Relaxed structures: MoRuSe2Te2

In MoRuSe2Te2, every Ru atom was replaced by Os or Ir. Each began in the structure of MoRuSe2Te2, and the atoms and the lattice relaxed within its symmetry.

MoRuSe2Te2 (P2/m), unstable to distortion according to a learned potential, relaxed in PBE (VASP):
{"group": "P2/m", "cell": {"a": 5.56, "b": 3.656, "c": 6.48, "beta": 92.97}, "sites": [["Mo", "1a", 0, 0, 0], ["Ru", "1h", 0.5, 0.5, 0.5], ["Se", "2n", 0.2899, 0.5, 0.144], ["Te", "2m", 0.2125, 0, 0.6404]]}
